Trigonal TiRu4NiAl2 from first principles

The starting structure is that of TiRu2Al (Fm-3m), with 1/2 of the Ti replaced by Ni in one ordered arrangement.

Method
Our DFT code relaxed the cell in r2SCAN, with our DFT code's soft PAW datasets, plane waves to 500 eV, Gaussian smearing of 0.1 eV. That geometry also served for the hybrid HSE06 (our DFT code) and RPA@r2SCAN (VASP). A copy was also relaxed with PBEsol (our DFT code).

Computing times, on virtual CPUs of a shared Intel Xeon server
Method | k-points | One run
r2SCAN (our DFT code) | 11×11×11 | 2.6 min on 1 CPU
r2SCAN (VASP) | 11×11×11 | not given
PBEsol (our DFT code) | 11×11×11 | 1.9 min on 1 CPU
OFR2 (VASP) | 11×11×11 | not given
r2SCAN+rVV10 (our DFT code) | 11×11×11 | 2 min on 1 CPU
HSE06 (our DFT code) | 9×9×9 | 2.2 min on 12 CPUs
RPA@r2SCAN (VASP) | n/a | not given
PBEsol+DMFT (w2dynamics) | 10×10×10 | not given
One run is the wall time to compute the 8-atom cell from scratch, at fixed geometry with those k-points, plus any analysis of its bands, orbitals and charges, which differs between methods. The RPA's time for a cell covers about twenty starts of its program, on the primitive cell and several k-meshes, which count as one run. DMFT's k-points and times are for primitive cells, which can have fewer atoms, and one run covers its bands and all the iterations of its loop.

The properties listed below are for a state with no moment on Ni. The RPA's numerical error is about 5 meV per atom in a crystal with a clear gap and 15 in one without, or at times three times that, so it doesn't resolve smaller differences. Its formation energies count from magnetic elements whose own energies can be 0.1 to 0.2 eV per atom off. HSE06 tends to make a metal's bands too wide and its moments too large, so a GGA is often nearer to measurement. The density of states is a broadened average over interpolated bands, and can be 20% or more from the value at the Fermi level itself.

Structure
data_TiRu4NiAl2
_symmetry_space_group_name_H-M 'R-3m'
_symmetry_Int_Tables_number 166
_cell_length_a 4.219
_cell_length_b 4.219
_cell_length_c 20.602
_cell_angle_alpha 90
_cell_angle_beta 90
_cell_angle_gamma 120
loop_
_atom_site_label
_atom_site_fract_x
_atom_site_fract_y
_atom_site_fract_z
Al1 0 0 0.2496
Ti1 0 0 0.5
Ni1 0 0 0
Ru1 0 0 0.3719
Ru2 0 0 0.1226

Properties
Property | r2SCAN | HSE06 | PBEsol | RPA@r2SCAN
Formation energy (eV/atom) | −0.564 | n/a | −0.491 | −0.499
Volume per atom (Å³) | 13.23 | n/a | 13.09 | n/a
Density of states at E_F (states/eV per atom) | 0.60 | 0.35 | 0.66 | n/a

It has no band gap in r2SCAN, and the states at the Fermi level are mainly Ru d. It has none in HSE06 either. Dynamical mean-field theory (PBEsol+DMFT in w2dynamics; U = 8.5 eV and J = 0.93 eV on Ni d; U = 4.7 eV and J = 0.62 eV on Ru d; U = 3.7 eV and J = 0.57 eV on Ti d) describes the paramagnet at 600 K. Such results depend on U and J. The paramagnet is a Fermi liquid. It has a mass enhancement of 1.3 and no large unscreened d moment.

Stability
At 0 K, the machine-learned potential SevenNet-l3i5 finds no imaginary vibration in a supercell of 32 atoms.